Trigonal TiZr2Se3Te3 from first principles

This crystal was built from HfZr2Se3Te3 (P3m1; itself made from ZrSe2 by substitution) by replacing Hf by Ti.

How was it computed?
The geometry is from r2SCAN+rVV10 (VASP, 450 eV cutoff) under symmetry constraints. Single-point runs followed with the hybrid HSE06 (VASP). Values from rev-vdW-DF2 (VASP) follow a separate relaxation.

Computing times, on virtual CPUs of a shared AMD EPYC server
Method | k-points | One run
r2SCAN+rVV10 (VASP) | 10×10×2 | 4.8 min on 8 CPUs
rev-vdW-DF2 (VASP) | 10×10×2 | 2.7 min on 8 CPUs
HSE06 (VASP) | 10×10×2 | 20 min on 16 CPUs
One run is the wall time to compute the 9-atom cell from scratch, at fixed geometry with those k-points, plus any analysis of its bands, orbitals and charges, which differs between methods. HSE06 (VASP) takes its exact exchange from every second k-point along each axis.

HSE06 tends to make a metal's bands too wide and its moments too large, so a GGA is often nearer to measurement. The density of states is a broadened average over interpolated bands, and can be 20% or more from the value at the Fermi level itself.

Where are the atoms?
The crystal is trigonal (P3m1). Its primitive cell in extended XYZ format, in Å:
9
Lattice="3.8031 0 0 -1.9015 3.2935 0 0 0 19.3418" pbc="T T T"
Se 0 2.196 1.437
Se 0 2.196 7.982
Se 1.902 1.098 17.942
Zr 0 0 6.46
Zr 0 0 12.989
Te 1.902 1.098 4.564
Te 1.902 1.098 11.122
Te 0 2.196 14.849
Ti 0 0 0.022

What does the calculation predict?
Property | Method and value
Formation energy (eV/atom) | r2SCAN+rVV10 gives −1.185, rev-vdW-DF2 gives −1.026
Volume per atom (Å³) | r2SCAN+rVV10 gives 26.92, rev-vdW-DF2 gives 25.98
Density of states at E_F (states/eV per atom) | r2SCAN+rVV10 gives 0.34, HSE06 gives 0.21, rev-vdW-DF2 gives 0.43

It has no band gap in r2SCAN+rVV10, and the states at the Fermi level are mainly Ti d and Zr d. It has none in HSE06 either.